Relaxed structures: NaLiS

The amount of Pb in NaLiS was varied, by putting it in place of one Na atom in cells of 48, 24 and 12 atoms. In each cell the atoms and the lattice relaxed.

NaLiS (P4/nmm), relaxed in r2SCAN:
{"group": "P4/nmm", "origin": 2, "cell": {"a": 4.011, "c": 6.495}, "sites": [["Li", "2a", 0.25, 0.75, 0], ["Na", "2c", 0.25, 0.25, 0.6491], ["S", "2c", 0.25, 0.25, 0.217]]}

NaLiS (P4/nmm), relaxed in r2SCAN+rVV10:
{"group": "P4/nmm", "origin": 2, "cell": {"a": 3.994, "c": 6.472}, "sites": [["Li", "2a", 0.25, 0.75, 0], ["Na", "2c", 0.25, 0.25, 0.6491], ["S", "2c", 0.25, 0.25, 0.2175]]}

Pb substituting for Na in NaLiS (P4/nmm), 6.25% Pb, spin-polarized, relaxed in r2SCAN:
{"group": "I4mm", "cell": {"a": 11.347, "c": 13.284}, "sites": [["Li", "8c", 0.1236, 0.1236, 0.8806], ["Li", "8c", 0.1266, 0.1266, 0.3672], ["Li", "16e", 0.1232, 0.3745, 0.3767], ["Na", "2a", 0, 0, 0.2058], ["Na", "4b", 0, 0.5, 0.1969], ["Na", "8c", 0.2497, 0.2497, 0.1979], ["Na", "8d", 0, 0.241, 0.5483], ["Na", "8d", 0, 0.2514, 0.053], ["Pb", "2a", 0, 0, 0.7159], ["S", "2a", 0, 0, 0.4571], ["S", "2a", 0, 0, 0.9959], ["S", "4b", 0, 0.5, 0.484], ["S", "8c", 0.2486, 0.2486, 0.4831], ["S", "8d", 0, 0.2543, 0.7684], ["S", "8d", 0, 0.2548, 0.2639]]}

Pb substituting for Na in NaLiS (P4/nmm), 6.25% Pb, spin-polarized, relaxed in PBEsol:
{"group": "I4mm", "cell": {"a": 11.289, "c": 13.236}, "sites": [["Li", "8c", 0.1237, 0.1237, 0.8802], ["Li", "8c", 0.1265, 0.1265, 0.3679], ["Li", "16e", 0.1234, 0.3745, 0.3766], ["Na", "2a", 0, 0, 0.2051], ["Na", "4b", 0, 0.5, 0.1969], ["Na", "8c", 0.2499, 0.2499, 0.198], ["Na", "8d", 0, 0.2415, 0.5485], ["Na", "8d", 0, 0.2512, 0.0527], ["Pb", "2a", 0, 0, 0.7153], ["S", "2a", 0, 0, 0.4594], ["S", "2a", 0, 0, 0.9943], ["S", "4b", 0, 0.5, 0.4836], ["S", "8c", 0.2488, 0.2488, 0.4828], ["S", "8d", 0, 0.2535, 0.7685], ["S", "8d", 0, 0.2546, 0.2644]]}

Pb substituting for Na in NaLiS (P4/nmm), 6.25% Pb, spin-polarized, relaxed in r2SCAN+rVV10:
{"group": "I4mm", "cell": {"a": 11.298, "c": 13.228}, "sites": [["Li", "8c", 0.1236, 0.1236, 0.8804], ["Li", "8c", 0.1267, 0.1267, 0.3674], ["Li", "16e", 0.1232, 0.3745, 0.3767], ["Na", "2a", 0, 0, 0.206], ["Na", "4b", 0, 0.5, 0.1968], ["Na", "8c", 0.2497, 0.2497, 0.1979], ["Na", "8d", 0, 0.2415, 0.5485], ["Na", "8d", 0, 0.2512, 0.0529], ["Pb", "2a", 0, 0, 0.7149], ["S", "2a", 0, 0, 0.4576], ["S", "2a", 0, 0, 0.996], ["S", "4b", 0, 0.5, 0.4844], ["S", "8c", 0.2486, 0.2486, 0.4835], ["S", "8d", 0, 0.2544, 0.768], ["S", "8d", 0, 0.2547, 0.2637]]}

Pb substituting for Na in NaLiS (P4/nmm), 12.5% Pb, spin-polarized, relaxed in r2SCAN:
{"group": "I4mm", "cell": {"a": 8.04, "c": 13.532}, "sites": [["Li", "8d", 0, 0.2445, 0.9954], ["Li", "8d", 0, 0.2531, 0.5035], ["Na", "2a", 0, 0, 0.6726], ["Na", "4b", 0, 0.5, 0.1782], ["Na", "8c", 0.2437, 0.2437, 0.3243], ["Pb", "2a", 0, 0, 0.1611], ["S", "2a", 0, 0, 0.4148], ["S", "2a", 0, 0, 0.8809], ["S", "4b", 0, 0.5, 0.3924], ["S", "8c", 0.2477, 0.2477, 0.6092]]}

Pb substituting for Na in NaLiS (P4/nmm), 12.5% Pb, spin-polarized, relaxed in PBEsol:
{"group": "I4mm", "cell": {"a": 7.998, "c": 13.453}, "sites": [["Li", "8d", 0, 0.2449, 0.9959], ["Li", "8d", 0, 0.2532, 0.5031], ["Na", "2a", 0, 0, 0.6733], ["Na", "4b", 0, 0.5, 0.1781], ["Na", "8c", 0.2441, 0.2441, 0.3244], ["Pb", "2a", 0, 0, 0.1615], ["S", "2a", 0, 0, 0.4125], ["S", "2a", 0, 0, 0.8824], ["S", "4b", 0, 0.5, 0.3927], ["S", "8c", 0.2481, 0.2481, 0.6088]]}

Pb substituting for Na in NaLiS (P4/nmm), 12.5% Pb, spin-polarized, relaxed in r2SCAN+rVV10:
{"group": "I4mm", "cell": {"a": 8.006, "c": 13.469}, "sites": [["Li", "8d", 0, 0.2445, 0.9956], ["Li", "8d", 0, 0.2533, 0.5034], ["Na", "2a", 0, 0, 0.6725], ["Na", "4b", 0, 0.5, 0.1782], ["Na", "8c", 0.244, 0.244, 0.3242], ["Pb", "2a", 0, 0, 0.1617], ["S", "2a", 0, 0, 0.4141], ["S", "2a", 0, 0, 0.8807], ["S", "4b", 0, 0.5, 0.392], ["S", "8c", 0.2474, 0.2474, 0.6095]]}

Pb substituting for Na in NaLiS (P4/nmm), 25% Pb, spin-polarized, relaxed in r2SCAN:
12
Lattice="-4.0308 4.0308 0 -4.0308 -4.0308 0 4.0308 0 6.9918" pbc="T T T"
S -4.031 -2.015 1.532
S -4.031 2.015 1.532
Pb -6.046 0 2.315
Na -2.015 0 2.386
Na 0 -2.015 4.537
Na 0 2.015 4.537
S -2.015 0 5.364
S 2.015 0 5.796
Li -2.015 -1.977 6.984
Li -3.992 0 6.984
Li -0.039 0 6.984
Li -2.015 1.977 6.984

Pb substituting for Na in NaLiS (P4/nmm), 25% Pb, spin-polarized, relaxed in PBEsol:
12
Lattice="-4.0007 4.0007 0 -4.0007 -4.0007 0 4.0007 0 6.9141" pbc="T T T"
S -4.001 -2 1.505
S -4.001 2 1.505
Pb -6.001 0 2.324
Na -2 0 2.383
Na 0 -2 4.487
Na 0 2 4.487
S -2 0 5.326
S 2 0 5.672
Li -2 -1.963 6.906
Li -3.964 0 6.906
Li -0.037 0 6.906
Li -2 1.963 6.906

Pb substituting for Na in NaLiS (P4/nmm), 25% Pb, spin-polarized, relaxed in r2SCAN+rVV10:
12
Lattice="-4.0154 4.0154 0 -4.0154 -4.0154 0 4.0154 0 6.9413" pbc="T T T"
S -4.015 -2.008 1.525
S -4.015 2.008 1.525
Pb -6.023 0 2.313
Na -2.008 0 2.37
Na 0 -2.008 4.5
Na 0 2.008 4.5
S -2.008 0 5.316
S 2.008 0 5.747
Li -2.008 -1.966 6.934
Li -3.974 0 6.934
Li -0.041 0 6.934
Li -2.008 1.966 6.934
